Relaxed structures: PbSnZnSe3

In PbSnZnSe3, every Zn atom was replaced by Be, Mg or Cd. Each began in the structure of PbSnZnSe3, and the atoms and the lattice relaxed within its symmetry.

PbSnZnSe3 (I4mm), unstable to distortion according to a learned potential, relaxed in BEEF-vdW (VASP):
{"group": "I4mm", "cell": {"a": 4.337, "c": 17.63}, "sites": [["Pb", "2a", 0, 0, 0.1707], ["Se", "2a", 0, 0, 0.3355], ["Se", "2a", 0, 0, 0.6925], ["Se", "2a", 0, 0, 0.978], ["Sn", "2a", 0, 0, 0.489], ["Zn", "2a", 0, 0, 0.8343]]}

PbSnZnSe3 (I4mm), unstable to distortion according to a learned potential, relaxed in HSEsol (our DFT code):
{"group": "I4mm", "cell": {"a": 4.193, "c": 17.189}, "sites": [["Pb", "2a", 0, 0, 0.1697], ["Se", "2a", 0, 0, 0.3354], ["Se", "2a", 0, 0, 0.6924], ["Se", "2a", 0, 0, 0.9784], ["Sn", "2a", 0, 0, 0.4897], ["Zn", "2a", 0, 0, 0.8345]]}

PbSnZnSe3 (I4mm), unstable to distortion according to a learned potential, relaxed in WC (SIESTA):
{"group": "I4mm", "cell": {"a": 4.194, "c": 17.33}, "sites": [["Pb", "2a", 0, 0, 0.1667], ["Se", "2a", 0, 0, 0.3355], ["Se", "2a", 0, 0, 0.689], ["Se", "2a", 0, 0, 0.9812], ["Sn", "2a", 0, 0, 0.4937], ["Zn", "2a", 0, 0, 0.8339]]}

PbSnBeSe3 (I4mm), unstable to distortion according to a learned potential, relaxed in PBEsol (VASP):
{"group": "I4mm", "cell": {"a": 4.124, "c": 16.995}, "sites": [["Be", "2a", 0, 0, 0.835], ["Pb", "2a", 0, 0, 0.1676], ["Se", "2a", 0, 0, 0.3349], ["Se", "2a", 0, 0, 0.7056], ["Se", "2a", 0, 0, 0.9658], ["Sn", "2a", 0, 0, 0.4911]]}

PbSnBeSe3 (I4mm), unstable to distortion according to a learned potential, relaxed in BEEF-vdW (VASP):
{"group": "I4mm", "cell": {"a": 4.293, "c": 17.412}, "sites": [["Be", "2a", 0, 0, 0.8349], ["Pb", "2a", 0, 0, 0.173], ["Se", "2a", 0, 0, 0.3348], ["Se", "2a", 0, 0, 0.7085], ["Se", "2a", 0, 0, 0.9618], ["Sn", "2a", 0, 0, 0.4869]]}

PbSnBeSe3 (I4mm), unstable to distortion according to a learned potential, relaxed in HSEsol (our DFT code):
{"group": "I4mm", "cell": {"a": 4.144, "c": 17.033}, "sites": [["Be", "2a", 0, 0, 0.835], ["Pb", "2a", 0, 0, 0.1713], ["Se", "2a", 0, 0, 0.3348], ["Se", "2a", 0, 0, 0.7069], ["Se", "2a", 0, 0, 0.9639], ["Sn", "2a", 0, 0, 0.4881]]}

PbSnBeSe3 (I4mm), unstable to distortion according to a learned potential, relaxed in HSE06 (our DFT code):
{"group": "I4mm", "cell": {"a": 4.205, "c": 17.415}, "sites": [["Be", "2a", 0, 0, 0.8349], ["Pb", "2a", 0, 0, 0.1754], ["Se", "2a", 0, 0, 0.3347], ["Se", "2a", 0, 0, 0.7095], ["Se", "2a", 0, 0, 0.9609], ["Sn", "2a", 0, 0, 0.4846]]}

PbSnMgSe3 (I4mm), relaxed in PBEsol (VASP):
{"group": "I4mm", "cell": {"a": 4.184, "c": 17.513}, "sites": [["Mg", "2a", 0, 0, 0.8337], ["Pb", "2a", 0, 0, 0.1671], ["Se", "2a", 0, 0, 0.3358], ["Se", "2a", 0, 0, 0.6818], ["Se", "2a", 0, 0, 0.9878], ["Sn", "2a", 0, 0, 0.4938]]}

PbSnMgSe3 (I4mm), relaxed in BEEF-vdW (VASP):
{"group": "I4mm", "cell": {"a": 4.294, "c": 17.997}, "sites": [["Mg", "2a", 0, 0, 0.8343], ["Pb", "2a", 0, 0, 0.1676], ["Se", "2a", 0, 0, 0.3361], ["Se", "2a", 0, 0, 0.6864], ["Se", "2a", 0, 0, 0.9848], ["Sn", "2a", 0, 0, 0.4907]]}

PbSnMgSe3 (I4mm), relaxed in HSEsol (our DFT code):
{"group": "I4mm", "cell": {"a": 4.18, "c": 17.531}, "sites": [["Mg", "2a", 0, 0, 0.8341], ["Pb", "2a", 0, 0, 0.1676], ["Se", "2a", 0, 0, 0.336], ["Se", "2a", 0, 0, 0.6839], ["Se", "2a", 0, 0, 0.9866], ["Sn", "2a", 0, 0, 0.4918]]}

PbSnMgSe3 (I4mm), relaxed in HSE06 (our DFT code):
{"group": "I4mm", "cell": {"a": 4.225, "c": 17.761}, "sites": [["Mg", "2a", 0, 0, 0.8344], ["Pb", "2a", 0, 0, 0.1685], ["Se", "2a", 0, 0, 0.336], ["Se", "2a", 0, 0, 0.6861], ["Se", "2a", 0, 0, 0.9851], ["Sn", "2a", 0, 0, 0.49]]}

PbSnCdSe3 (I4mm), unstable to distortion according to a learned potential, relaxed in r2SCAN (our DFT code):
{"group": "I4mm", "cell": {"a": 4.265, "c": 17.803}, "sites": [["Cd", "2a", 0, 0, 0.8334], ["Pb", "2a", 0, 0, 0.168], ["Se", "2a", 0, 0, 0.3369], ["Se", "2a", 0, 0, 0.6809], ["Se", "2a", 0, 0, 0.9894], ["Sn", "2a", 0, 0, 0.4914]]}

PbSnCdSe3 (I4mm), unstable to distortion according to a learned potential, relaxed in BEEF-vdW (VASP):
{"group": "I4mm", "cell": {"a": 4.341, "c": 18.078}, "sites": [["Cd", "2a", 0, 0, 0.8331], ["Pb", "2a", 0, 0, 0.1682], ["Se", "2a", 0, 0, 0.3368], ["Se", "2a", 0, 0, 0.6793], ["Se", "2a", 0, 0, 0.9904], ["Sn", "2a", 0, 0, 0.4921]]}

PbSnCdSe3 (I4mm), unstable to distortion according to a learned potential, relaxed in HSEsol (our DFT code):
{"group": "I4mm", "cell": {"a": 4.212, "c": 17.545}, "sites": [["Cd", "2a", 0, 0, 0.8331], ["Pb", "2a", 0, 0, 0.1682], ["Se", "2a", 0, 0, 0.3366], ["Se", "2a", 0, 0, 0.6795], ["Se", "2a", 0, 0, 0.9898], ["Sn", "2a", 0, 0, 0.4928]]}

PbSnCdSe3 (I4mm), unstable to distortion according to a learned potential, relaxed in HSE06 (our DFT code):
{"group": "I4mm", "cell": {"a": 4.268, "c": 17.774}, "sites": [["Cd", "2a", 0, 0, 0.8334], ["Pb", "2a", 0, 0, 0.1687], ["Se", "2a", 0, 0, 0.3367], ["Se", "2a", 0, 0, 0.6807], ["Se", "2a", 0, 0, 0.9892], ["Sn", "2a", 0, 0, 0.4914]]}

PbSnCdSe3 (I4mm), unstable to distortion according to a learned potential, relaxed in WC (SIESTA):
{"group": "I4mm", "cell": {"a": 4.229, "c": 17.676}, "sites": [["Cd", "2a", 0, 0, 0.8329], ["Pb", "2a", 0, 0, 0.1675], ["Se", "2a", 0, 0, 0.3361], ["Se", "2a", 0, 0, 0.6775], ["Se", "2a", 0, 0, 0.9905], ["Sn", "2a", 0, 0, 0.4955]]}

PbSnCdSe3 (I4mm), held on the lattice of PbSnZnSe3, relaxed in r2SCAN (our DFT code):
{"group": "I4mm", "cell": {"a": 4.249, "c": 17.447}, "sites": [["Cd", "2a", 0, 0, 0.8331], ["Pb", "2a", 0, 0, 0.1677], ["Se", "2a", 0, 0, 0.3367], ["Se", "2a", 0, 0, 0.6785], ["Se", "2a", 0, 0, 0.9902], ["Sn", "2a", 0, 0, 0.4937]]}

PbSnCdSe3 (I4mm), held on the lattice of PbSnZnSe3, relaxed in PBEsol (VASP):
{"group": "I4mm", "cell": {"a": 4.182, "c": 17.156}, "sites": [["Cd", "2a", 0, 0, 0.8327], ["Pb", "2a", 0, 0, 0.1676], ["Se", "2a", 0, 0, 0.3363], ["Se", "2a", 0, 0, 0.6751], ["Se", "2a", 0, 0, 0.9917], ["Sn", "2a", 0, 0, 0.4966]]}

PbSnCdSe3 (I4mm), held on the lattice of PbSnZnSe3, relaxed in BEEF-vdW (VASP):
{"group": "I4mm", "cell": {"a": 4.337, "c": 17.629}, "sites": [["Cd", "2a", 0, 0, 0.833], ["Pb", "2a", 0, 0, 0.168], ["Se", "2a", 0, 0, 0.3366], ["Se", "2a", 0, 0, 0.6773], ["Se", "2a", 0, 0, 0.9908], ["Sn", "2a", 0, 0, 0.4944]]}

PbSnCdSe3 (I4mm), held on the lattice of PbSnZnSe3, relaxed in HSEsol (our DFT code):
{"group": "I4mm", "cell": {"a": 4.192, "c": 17.191}, "sites": [["Cd", "2a", 0, 0, 0.833], ["Pb", "2a", 0, 0, 0.1678], ["Se", "2a", 0, 0, 0.3365], ["Se", "2a", 0, 0, 0.6775], ["Se", "2a", 0, 0, 0.9905], ["Sn", "2a", 0, 0, 0.4948]]}

PbSnCdSe3 (I4mm), held on the lattice of PbSnZnSe3, relaxed in HSE06 (our DFT code):
{"group": "I4mm", "cell": {"a": 4.254, "c": 17.449}, "sites": [["Cd", "2a", 0, 0, 0.8331], ["Pb", "2a", 0, 0, 0.1681], ["Se", "2a", 0, 0, 0.3366], ["Se", "2a", 0, 0, 0.6787], ["Se", "2a", 0, 0, 0.99], ["Sn", "2a", 0, 0, 0.4935]]}
